Relaxed structures: CuInO2

In CuInO2, one In atom in 7 was replaced by As, Se or Ru. All runs used one cell of 28 atoms, in which the atoms and the lattice relaxed.

As substituting for In in CuInO2 (R-3m), 1 in 7, relaxed in r2SCAN (VASP):
{"group": "R-3", "cell": {"a": 8.748, "c": 17.38}, "sites": [["As", "3b", 0, 0, 0.5], ["Cu", "3a", 0, 0, 0], ["Cu", "18f", 0.0478, 0.2375, 0.6664], ["In", "18f", 0.048, 0.2384, 0.1667], ["O", "6c", 0, 0, 0.1056], ["O", "18f", 0.0469, 0.2347, 0.5609], ["O", "18f", 0.0479, 0.2383, 0.7722]]}

As substituting for In in CuInO2 (R-3m), 1 in 7, relaxed in PBEsol (VASP):
{"group": "R-3", "cell": {"a": 8.741, "c": 17.31}, "sites": [["As", "3a", 0, 0, 0], ["Cu", "3b", 0, 0, 0.5], ["Cu", "18f", 0.0482, 0.8101, 0.1663], ["In", "18f", 0.048, 0.8096, 0.6668], ["O", "6c", 0, 0, 0.3946], ["O", "18f", 0.0467, 0.8133, 0.061], ["O", "18f", 0.0481, 0.8094, 0.2718]]}

As substituting for In in CuInO2 (R-3m), 1 in 7, relaxed in BEEF-vdW (VASP):
{"group": "R-3", "cell": {"a": 8.903, "c": 17.662}, "sites": [["As", "3b", 0, 0, 0.5], ["Cu", "3a", 0, 0, 0], ["Cu", "18f", 0.048, 0.2377, 0.6663], ["In", "18f", 0.0479, 0.2384, 0.1668], ["O", "6c", 0, 0, 0.1059], ["O", "18f", 0.0468, 0.234, 0.5605], ["O", "18f", 0.048, 0.2385, 0.7723]]}

Se substituting for In in CuInO2 (R-3m), 1 in 7, relaxed in r2SCAN (VASP):
{"group": "R-3", "cell": {"a": 8.758, "c": 17.466}, "sites": [["Cu", "3a", 0, 0, 0], ["Cu", "18f", 0.0408, 0.2201, 0.6669], ["In", "18f", 0.0475, 0.2381, 0.1658], ["O", "6c", 0, 0, 0.1047], ["O", "18f", 0.0439, 0.225, 0.561], ["O", "18f", 0.0464, 0.2372, 0.7725], ["Se", "3b", 0, 0, 0.5]]}

Se substituting for In in CuInO2 (R-3m), 1 in 7, relaxed in PBEsol (VASP):
{"group": "R-3", "cell": {"a": 8.75, "c": 17.395}, "sites": [["Cu", "3b", 0, 0, 0.5], ["Cu", "18f", 0.0396, 0.8224, 0.167], ["In", "18f", 0.0477, 0.8094, 0.6655], ["O", "6c", 0, 0, 0.3957], ["O", "18f", 0.0435, 0.8195, 0.0614], ["O", "18f", 0.0464, 0.8096, 0.2723], ["Se", "3a", 0, 0, 0]]}

Se substituting for In in CuInO2 (R-3m), 1 in 7, relaxed in BEEF-vdW (VASP):
{"group": "R-3", "cell": {"a": 8.92, "c": 17.75}, "sites": [["Cu", "3b", 0, 0, 0.5], ["Cu", "18f", 0.0426, 0.8186, 0.1668], ["In", "18f", 0.0475, 0.8097, 0.6659], ["O", "6c", 0, 0, 0.395], ["O", "18f", 0.0442, 0.8192, 0.0607], ["O", "18f", 0.0467, 0.8089, 0.2727], ["Se", "3a", 0, 0, 0]]}

Ru substituting for In in CuInO2 (R-3m), 1 in 7, spin-polarized, relaxed in r2SCAN (VASP):
{"group": "R-3", "cell": {"a": 8.717, "c": 17.266}, "sites": [["Cu", "3b", 0, 0, 0.5], ["Cu", "18f", 0.0438, 0.8203, 0.165], ["In", "18f", 0.049, 0.809, 0.6664], ["O", "6c", 0, 0, 0.3946], ["O", "18f", 0.0452, 0.8174, 0.0587], ["O", "18f", 0.0492, 0.8116, 0.2713], ["Ru", "3a", 0, 0, 0]]}

Ru substituting for In in CuInO2 (R-3m), 1 in 7, spin-polarized, relaxed in PBEsol (VASP):
{"group": "R-3", "cell": {"a": 8.709, "c": 17.191}, "sites": [["Cu", "3b", 0, 0, 0.5], ["Cu", "18f", 0.0423, 0.8223, 0.1648], ["In", "18f", 0.0492, 0.809, 0.6662], ["O", "6c", 0, 0, 0.3949], ["O", "18f", 0.0441, 0.8206, 0.0586], ["O", "18f", 0.0493, 0.8119, 0.271], ["Ru", "3a", 0, 0, 0]]}

Ru substituting for In in CuInO2 (R-3m), 1 in 7, spin-polarized, relaxed in BEEF-vdW (VASP):
{"group": "R-3", "cell": {"a": 8.869, "c": 17.547}, "sites": [["Cu", "3b", 0, 0, 0.5], ["Cu", "18f", 0.0454, 0.8188, 0.1648], ["In", "18f", 0.0491, 0.8092, 0.6666], ["O", "6c", 0, 0, 0.3942], ["O", "18f", 0.0453, 0.8183, 0.0582], ["O", "18f", 0.0496, 0.8114, 0.2714], ["Ru", "3a", 0, 0, 0]]}
